Relaxed structures: SrCaAu2Ga2

A uniaxial stress strained SrCaAu2Ga2 along [0001]. Positive strain is tensile. The atoms and the rest of the lattice relaxed, so that the only stress is the imposed one.

SrCaAu2Ga2 (P-3m1), relaxed in PBEsol (Quantum ESPRESSO):
{"group": "P-3m1", "cell": {"a": 4.557, "c": 7.462}, "sites": [["Au", "2d", "1/3", "2/3", 0.2837], ["Ca", "1b", 0, 0, 0.5], ["Ga", "2d", "1/3", "2/3", 0.7151], ["Sr", "1a", 0, 0, 0]]}

SrCaAu2Ga2 (P-3m1), relaxed in OFR2 (VASP):
{"group": "P-3m1", "cell": {"a": 4.531, "c": 7.608}, "sites": [["Au", "2d", "1/3", "2/3", 0.2812], ["Ca", "1b", 0, 0, 0.5], ["Ga", "2d", "1/3", "2/3", 0.7188], ["Sr", "1a", 0, 0, 0]]}

SrCaAu2Ga2 (P-3m1), -1% uniaxial strain along [0001], relaxed in r2SCAN (VASP):
{"group": "P-3m1", "cell": {"a": 4.573, "c": 7.654}, "sites": [["Au", "2d", "1/3", "2/3", 0.2809], ["Ca", "1b", 0, 0, 0.5], ["Ga", "2d", "1/3", "2/3", 0.7187], ["Sr", "1a", 0, 0, 0]]}

SrCaAu2Ga2 (P-3m1), -1% uniaxial strain along [0001], relaxed in PBEsol (Quantum ESPRESSO):
{"group": "P-3m1", "cell": {"a": 4.567, "c": 7.387}, "sites": [["Au", "2d", "1/3", "2/3", 0.2841], ["Ca", "1b", 0, 0, 0.5], ["Ga", "2d", "1/3", "2/3", 0.7147], ["Sr", "1a", 0, 0, 0]]}

SrCaAu2Ga2 (P-3m1), -1% uniaxial strain along [0001], relaxed in OFR2 (VASP):
{"group": "P-3m1", "cell": {"a": 4.542, "c": 7.538}, "sites": [["Au", "2d", "1/3", "2/3", 0.2825], ["Ca", "1b", 0, 0, 0.5], ["Ga", "2d", "1/3", "2/3", 0.7164], ["Sr", "1a", 0, 0, 0]]}

SrCaAu2Ga2 (P-3m1), -2% uniaxial strain along [0001], relaxed in r2SCAN (VASP):
{"group": "P-3m1", "cell": {"a": 4.585, "c": 7.576}, "sites": [["Au", "2d", "1/3", "2/3", 0.2816], ["Ca", "1b", 0, 0, 0.5], ["Ga", "2d", "1/3", "2/3", 0.7179], ["Sr", "1a", 0, 0, 0]]}

SrCaAu2Ga2 (P-3m1), -2% uniaxial strain along [0001], relaxed in PBEsol (Quantum ESPRESSO):
{"group": "P-3m1", "cell": {"a": 4.576, "c": 7.312}, "sites": [["Au", "2d", "1/3", "2/3", 0.2843], ["Ca", "1b", 0, 0, 0.5], ["Ga", "2d", "1/3", "2/3", 0.7145], ["Sr", "1a", 0, 0, 0]]}

SrCaAu2Ga2 (P-3m1), -2% uniaxial strain along [0001], relaxed in OFR2 (VASP):
{"group": "P-3m1", "cell": {"a": 4.553, "c": 7.461}, "sites": [["Au", "2d", "1/3", "2/3", 0.2826], ["Ca", "1b", 0, 0, 0.5], ["Ga", "2d", "1/3", "2/3", 0.7168], ["Sr", "1a", 0, 0, 0]]}

SrCaAu2Ga2 (P-3m1), -3% uniaxial strain along [0001], relaxed in r2SCAN (VASP):
{"group": "P-3m1", "cell": {"a": 4.596, "c": 7.499}, "sites": [["Au", "2d", "1/3", "2/3", 0.2826], ["Ca", "1b", 0, 0, 0.5], ["Ga", "2d", "1/3", "2/3", 0.7163], ["Sr", "1a", 0, 0, 0]]}

SrCaAu2Ga2 (P-3m1), -3% uniaxial strain along [0001], relaxed in PBEsol (Quantum ESPRESSO):
{"group": "P-3m1", "cell": {"a": 4.585, "c": 7.238}, "sites": [["Au", "2d", "1/3", "2/3", 0.2844], ["Ca", "1b", 0, 0, 0.5], ["Ga", "2d", "1/3", "2/3", 0.7144], ["Sr", "1a", 0, 0, 0]]}

SrCaAu2Ga2 (P-3m1), -3% uniaxial strain along [0001], relaxed in OFR2 (VASP):
{"group": "P-3m1", "cell": {"a": 4.564, "c": 7.385}, "sites": [["Au", "2d", "1/3", "2/3", 0.2829], ["Ca", "1b", 0, 0, 0.5], ["Ga", "2d", "1/3", "2/3", 0.7168], ["Sr", "1a", 0, 0, 0]]}

SrCaAu2Ga2 (P-3m1), -3% uniaxial strain along [0001], other dimensions held, relaxed in r2SCAN (VASP):
{"group": "P-3m1", "cell": {"a": 4.561, "c": 7.499}, "sites": [["Au", "2d", "1/3", "2/3", 0.2814], ["Ca", "1b", 0, 0, 0.5], ["Ga", "2d", "1/3", "2/3", 0.7177], ["Sr", "1a", 0, 0, 0]]}

SrCaAu2Ga2 (P-3m1), -3% uniaxial strain along [0001], other dimensions held, relaxed in PBEsol (Quantum ESPRESSO):
{"group": "P-3m1", "cell": {"a": 4.557, "c": 7.238}, "sites": [["Au", "2d", "1/3", "2/3", 0.2833], ["Ca", "1b", 0, 0, 0.5], ["Ga", "2d", "1/3", "2/3", 0.7156], ["Sr", "1a", 0, 0, 0]]}

SrCaAu2Ga2 (P-3m1), -3% uniaxial strain along [0001], other dimensions held, relaxed in OFR2 (VASP):
{"group": "P-3m1", "cell": {"a": 4.531, "c": 7.385}, "sites": [["Au", "2d", "1/3", "2/3", 0.2817], ["Ca", "1b", 0, 0, 0.5], ["Ga", "2d", "1/3", "2/3", 0.718], ["Sr", "1a", 0, 0, 0]]}
